KScAg4O4 (I-4m2)

The starting structure is that of SrCu2O2 (I4_1/amd), with Cu replaced by Ag and Sr replaced by equal parts of K and Sc in one ordered arrangement.

We optimised the atoms and lattice with plane-wave r2SCAN in VASP, keeping the symmetry. We then ran mBJ (VASP) on the result. For comparison we relaxed it with PBEsol (VASP) and the machine-learned potential SevenNet-l3i5.

Computing times, on virtual CPUs of a shared Intel Xeon server
Method | k-points | One run
r2SCAN (VASP) | 7×7×7 | 4.5 min on 2 CPUs
PBEsol (VASP) | 7×7×7 | 3.8 min on 1 CPU
mBJ (VASP) | 7×7×7 | 7.8 min on 2 CPUs
SevenNet-l3i5 | n/a | under 1 s on 1 CPU
One run is the wall time to compute the 10-atom cell from scratch, at fixed geometry with those k-points, plus any analysis of its bands, orbitals and charges, which differs between methods.

A machine-learned potential finds that this structure, once disturbed, distorts and gains at least 212 meV per atom.

The crystal is tetragonal (I-4m2). Its primitive cell in POSCAR format:
KScAg4O4
1.0
-2.7422 2.7422 5.1451
2.7422 -2.7422 5.1451
2.7422 2.7422 -5.1451
O K Sc Ag
4 1 1 4
Direct
0.2553 0.2553 0
0.0582 0.5582 0.5
0.4418 0.9418 0.5
0.7447 0.7447 0
0.5 0.5 0
0.25 0.75 0.5
0.8942 0.6382 0.7439
0.8497 0.1058 0.7439
0.8942 0.1503 0.2561
0.3618 0.1058 0.2561

Sc has 6 O at 1.97 to 2.74 Å.

Band gap (eV): r2SCAN gives 1.40, mBJ gives 1.85, PBEsol gives 1.08
Formation energy (eV/atom): r2SCAN gives −1.048, PBEsol gives −0.936, SevenNet-l3i5 gives −0.915
Volume per atom (Å³): r2SCAN gives 15.48, PBEsol gives 15.17, SevenNet-l3i5 gives 16.33
Harmonic-mean electron mass (m_e): r2SCAN gives 0.385, PBEsol gives 0.294
Harmonic-mean hole mass (m_e): r2SCAN gives 1.88, mBJ gives 2.11

In r2SCAN the valence edge is mainly Ag d and O p.

At 0 K, SevenNet-l3i5 finds it unstable, with imaginary vibration at the zone centre (down to 257i cm⁻¹).